Computed properties of Ba3Sr3Sn2PbGe3 (C2)

This crystal was modelled from BaSrSnGe (Amm2) by replacing 33.3% of the Sn by Pb in an ordered pattern.

How was it computed?
Structure relaxed by r2SCAN in our DFT code. Also run on that structure: the hybrid HSE06 (our DFT code). Relaxed separately: PBEsol (our DFT code) and the machine-learned potential PET-OMAD-S.

Computing times, on virtual CPUs of a shared AMD EPYC server
Method | k-points | One run
r2SCAN (our DFT code) | 5×5×5 | 2.3 min on 2 CPUs
r2SCAN (GPAW) | 5×5×5 | not given
PBEsol (our DFT code) | 5×5×5 | 2.4 min on 1 CPU
TM (VASP) | 5×5×5 | not given
r2SCAN+rVV10+SOC (our DFT code) | 5×5×5 | 3.1 min on 6 CPUs
HSE06 (our DFT code) | 5×5×5 | 2.9 min on 12 CPUs
PET-OMAD-S | n/a | under 1 s on 1 CPU
One run is the wall time to compute the 12-atom cell from scratch, at fixed geometry with those k-points, plus any analysis of its bands, orbitals and charges, which differs between methods.

HSE06 tends to make a metal's bands too wide and its moments too large, so a GGA is often nearer to measurement. The density of states is a broadened average over interpolated bands, and can be 20% or more from the value at the Fermi level itself.

Where are the atoms?
data_Ba3Sr3Sn2PbGe3
_symmetry_space_group_name_H-M 'C2'
_symmetry_Int_Tables_number 5
_cell_length_a 10.255
_cell_length_b 12.222
_cell_length_c 6.768
_cell_angle_alpha 90
_cell_angle_beta 101.37
_cell_angle_gamma 90
loop_
_atom_site_label
_atom_site_fract_x
_atom_site_fract_y
_atom_site_fract_z
Ge1 0.1687 0.4347 0.8306
Ge2 0 0.932 0.5
Sr1 0.335 0.2291 0.1682
Sr2 0 0.2294 0.5
Pb1 0 0.2863 0
Sn1 0.3325 0.2911 0.6665
Ba1 0 0.9979 0
Ba2 0.167 0.4999 0.3317

What does the calculation predict?
Property | r2SCAN | HSE06 | PBEsol | PET-OMAD-S
Formation energy (eV/atom) | −0.734 | n/a | −0.657 | −0.632
Volume per atom (Å³) | 34.65 | n/a | 33.28 | 33.40
Bulk modulus (GPa) | n/a | n/a | n/a | 30
Density of states within 0.4 eV of E_F (states/eV per atom) | 0.37 | 0.31 | 0.44 | n/a

It has no band gap in r2SCAN. It has none in HSE06 either.

What is known of its stability?
At 0 K, PET-OMAD-S finds no imaginary vibration in a supercell of 24 atoms.